Relaxed structures: La2Ir4CuP3

In La2Ir4CuP3, one La atom in 6 was replaced by Ca or Lu. All runs used one cell of 30 atoms, in which the atoms and the lattice relaxed.

La2Ir4CuP3 (P-4m2), relaxed in HSE06:
{"group": "P-4m2", "cell": {"a": 4.123, "c": 9.863}, "sites": [["Cu", "1c", 0.5, 0.5, 0.5], ["Ir", "1a", 0, 0, 0], ["Ir", "1b", 0.5, 0.5, 0], ["Ir", "2g", 0, 0.5, 0.6313], ["La", "2g", 0, 0.5, 0.2579], ["P", "1d", 0, 0, 0.5], ["P", "2g", 0, 0.5, 0.864]]}

Ca substituting for La in La2Ir4CuP3 (P-4m2), 1 in 6, relaxed in r2SCAN:
30
Lattice="4.1248 -4.1405 0 4.1237 8.28 0 0 0 9.8577" pbc="T T T"
Ir 6.194 2.068 0.013
Ir 4.13 4.146 0.013
Ir 8.243 4.133 0.013
Ir 6.178 6.211 0.013
P 2.043 -0.012 1.351
P 6.186 4.14 1.354
P 2.081 4.151 1.351
Ca 4.124 6.21 2.533
La 4.123 -2.069 2.555
La 4.126 2.068 2.555
Ir 2.047 -0.005 3.641
Ir 2.077 4.144 3.641
Ir 6.186 4.14 3.625
P 4.124 0 4.925
Cu 2.062 2.07 4.934
Cu 6.225 2.078 4.9
P 4.132 4.164 4.899
Cu 6.148 6.201 4.9
P 4.116 8.256 4.899
Ir 4.099 -2.071 6.212
Ir 4.15 2.07 6.212
Ir 4.124 6.21 6.264
La 2.057 0.01 7.3
La 2.067 4.13 7.3
La 6.186 4.14 7.3
P 4.12 -2.071 8.528
P 4.129 2.07 8.528
P 4.124 6.21 8.544
Ir 4.124 0 9.853
Ir 2.062 2.07 9.855

Ca substituting for La in La2Ir4CuP3 (P-4m2), 1 in 6, relaxed in PBEsol:
30
Lattice="4.0939 -4.1096 0 4.093 8.2183 0 0 0 9.81" pbc="T T T"
Ir 2.047 2.054 -0.001
Ir 6.147 2.052 0.012
Ir 4.098 4.114 0.01
Ir 8.182 4.103 0.01
Ir 6.133 6.165 0.012
P 2.033 -0.007 1.344
P 2.06 4.115 1.344
P 6.14 4.109 1.344
La 4.091 -2.053 2.545
La 4.096 2.053 2.545
Ca 4.093 6.164 2.526
Ir 2.032 -0.003 3.624
Ir 2.062 4.112 3.624
Ir 6.14 4.109 3.608
P 4.094 0 4.901
Cu 2.047 2.054 4.912
Cu 6.177 2.062 4.877
P 4.101 4.13 4.881
Cu 6.103 6.156 4.877
P 4.085 8.198 4.881
Ir 4.067 -2.055 6.181
Ir 4.12 2.055 6.181
Ir 4.093 6.164 6.231
La 2.042 0.011 7.262
La 2.051 4.098 7.262
La 6.14 4.109 7.263
P 4.09 -2.055 8.483
P 4.097 2.054 8.483
P 4.093 6.164 8.501
Ir 4.094 0 9.806

Ca substituting for La in La2Ir4CuP3 (P-4m2), 1 in 6, relaxed in HSE06:
30
Lattice="4.1059 -4.1218 0 4.1051 8.2428 0 0 0 9.8332" pbc="T T T"
Ir 6.163 2.058 0.012
Ir 4.11 4.125 0.011
Ir 8.206 4.117 0.011
Ir 6.153 6.185 0.012
P 2.037 -0.005 1.349
P 2.068 4.126 1.349
P 6.158 4.121 1.346
La 4.105 -2.059 2.547
La 4.107 2.058 2.547
Ca 4.105 6.182 2.524
Ir 2.038 -0.004 3.625
Ir 2.067 4.125 3.625
Ir 6.158 4.121 3.601
P 4.106 0 4.914
Cu 2.053 2.061 4.923
Cu 6.201 2.071 4.888
P 4.114 4.142 4.889
Cu 6.116 6.171 4.888
P 4.096 8.222 4.889
Ir 4.077 -2.061 6.203
Ir 4.134 2.061 6.203
Ir 4.105 6.182 6.264
La 2.047 0.011 7.284
La 2.058 4.11 7.284
La 6.158 4.121 7.287
P 4.105 -2.059 8.503
P 4.107 2.059 8.503
P 4.105 6.182 8.527
Ir 4.106 0 9.829
Ir 2.053 2.061 9.831

Lu substituting for La in La2Ir4CuP3 (P-4m2), 1 in 6, relaxed in r2SCAN:
30
Lattice="4.1151 -4.1267 0 4.1105 8.2489 0 0 0 9.8781" pbc="T T T"
Ir 6.193 2.06 0.033
Ir 4.113 4.145 0.038
Ir 6.145 6.186 0.033
Ir 4.11 8.227 0.038
P 6.169 4.123 1.34
P 2.035 -0.025 1.36
P 2.077 4.148 1.36
Lu 4.111 6.186 2.55
La 4.122 -2.059 2.55
La 4.106 2.056 2.55
Ir 2.006 -0.044 3.648
Ir 6.169 4.123 3.594
Ir 2.106 4.168 3.648
P 4.114 -0.002 4.921
Cu 2.056 2.062 4.916
Cu 6.201 2.098 4.914
P 8.203 4.093 4.912
P 4.135 4.153 4.912
Cu 6.136 6.148 4.914
Ir 4.095 -2.068 6.22
Ir 4.132 2.065 6.22
Ir 4.111 6.186 6.261
La 2.053 0.005 7.319
La 2.059 4.119 7.319
La 6.169 4.123 7.341
P 4.116 -2.059 8.543
P 4.111 2.056 8.543
P 4.111 6.186 8.544
Ir 4.114 -0.002 9.876
Ir 2.056 2.062 9.875

Lu substituting for La in La2Ir4CuP3 (P-4m2), 1 in 6, relaxed in PBEsol:
30
Lattice="4.085 -4.0964 0 4.0807 8.1885 0 0 0 9.8273" pbc="T T T"
Ir 4.084 -0.001 0
Ir 2.041 2.047 0.001
Ir 6.145 2.044 0.029
Ir 4.082 4.113 0.032
Ir 6.102 6.142 0.029
Ir 4.081 8.169 0.032
P 6.124 4.093 1.33
P 2.028 -0.017 1.354
P 2.055 4.111 1.354
La 4.091 -2.045 2.538
La 4.077 2.042 2.538
Lu 4.081 6.141 2.544
Ir 1.993 -0.042 3.632
Ir 2.089 4.135 3.632
Ir 6.124 4.093 3.576
P 4.084 -0.001 4.895
Cu 2.041 2.047 4.891
Cu 6.153 2.083 4.89
P 4.106 4.117 4.893
P 8.142 4.068 4.893
Cu 6.095 6.103 4.89
Ir 4.066 -2.052 6.188
Ir 4.101 2.049 6.188
Ir 4.081 6.141 6.224
La 2.039 0.005 7.28
La 2.043 4.088 7.28
La 6.124 4.093 7.301
P 4.085 -2.045 8.497
P 4.082 2.042 8.497
P 4.081 6.141 8.498

Lu substituting for La in La2Ir4CuP3 (P-4m2), 1 in 6, relaxed in HSE06:
30
Lattice="4.0972 -4.1074 0 4.0939 8.2116 0 0 0 9.855" pbc="T T T"
Ir 4.096 -0.001 0.001
Ir 2.048 2.053 0
Ir 6.164 2.05 0.028
Ir 4.095 4.123 0.031
Ir 6.122 6.159 0.028
Ir 4.093 8.194 0.031
P 6.143 4.105 1.333
P 2.033 -0.018 1.358
P 2.062 4.124 1.358
La 4.103 -2.05 2.541
La 4.089 2.048 2.541
Lu 4.094 6.158 2.538
Ir 1.999 -0.045 3.635
Ir 6.143 4.105 3.576
Ir 2.096 4.15 3.635
P 4.096 -0.001 4.91
Cu 2.048 2.053 4.904
Cu 6.17 2.092 4.907
P 4.117 4.129 4.904
P 8.169 4.081 4.904
Cu 6.117 6.118 4.907
Ir 4.081 -2.057 6.216
Ir 4.111 2.055 6.216
Ir 4.094 6.158 6.25
La 2.045 0.005 7.307
La 2.05 4.1 7.307
La 6.143 4.105 7.328
P 4.1 -2.048 8.522
P 4.092 2.046 8.522
P 4.094 6.158 8.522
